Trigonal IrRh2NiAl4 from first principles

The starting structure is a calculated one from the Alexandria database (agm004800625).

The geometry is from r2SCAN (our DFT code, 500 eV cutoff) under symmetry constraints. Single-point runs followed with the hybrid HSE06 (our DFT code). Values from PBEsol (our DFT code) and the machine-learned potential MACE-MPA-0 follow a separate relaxation.

Computing times, on virtual CPUs of a shared AMD EPYC server
Method | k-points | One run
r2SCAN (our DFT code) | 10×10×10 | 64 s on 1 CPU
r2SCAN (VASP) | 10×10×10 | not given
PBEsol (our DFT code) | 10×10×10 | 50 s on 1 CPU
r2SCAN+rVV10 (our DFT code) | 10×10×10 | 42 s on 1 CPU
HSE06 (our DFT code) | 10×10×10 | 44 s on 12 CPUs
HISS (our DFT code) | 10×10×10 | 46 s on 12 CPUs
MACE-MPA-0 | n/a | under 1 s on 1 CPU
One run is the wall time to compute the 8-atom cell from scratch, at fixed geometry with those k-points, plus any analysis of its bands, orbitals and charges, which differs between methods.

The properties listed below are for a state with no moment on Ni. HSE06 tends to make a metal's bands too wide and its moments too large, so a GGA is often nearer to measurement. The density of states is a broadened average over interpolated bands, and can be 20% or more from the value at the Fermi level itself.

Property | Method and value
Formation energy (eV/atom) | r2SCAN gives −0.972, PBEsol gives −0.907, MACE-MPA-0 gives −0.931
Volume per atom (Å³) | r2SCAN gives 12.99, PBEsol gives 12.93, MACE-MPA-0 gives 13.33
Density of states at E_F (states/eV per atom) | r2SCAN gives 0.62, HSE06 gives 0.46, PBEsol gives 0.65
Highest phonon at Γ (cm⁻¹) | PBEsol gives 349, MACE-MPA-0 gives 327

It has no band gap in r2SCAN. It has none in HSE06 or HISS either.

At 0 K, PBEsol finds it unstable against strain.

The crystal is trigonal (R-3m). Its primitive cell in POSCAR format:
IrRh2NiAl4
1.0
-4.1885 0 0
-2.0943 -3.6274 0
2.0943 1.2091 6.8407
Al Ni Rh Ir
4 1 2 1
Direct
0.1233 0.1233 0.37
0.8767 0.8767 0.63
0.3737 0.3737 0.1211
0.6263 0.6263 0.8789
0 0 0
0.2508 0.2508 0.7524
0.7492 0.7492 0.2476
0.5 0.5 0.5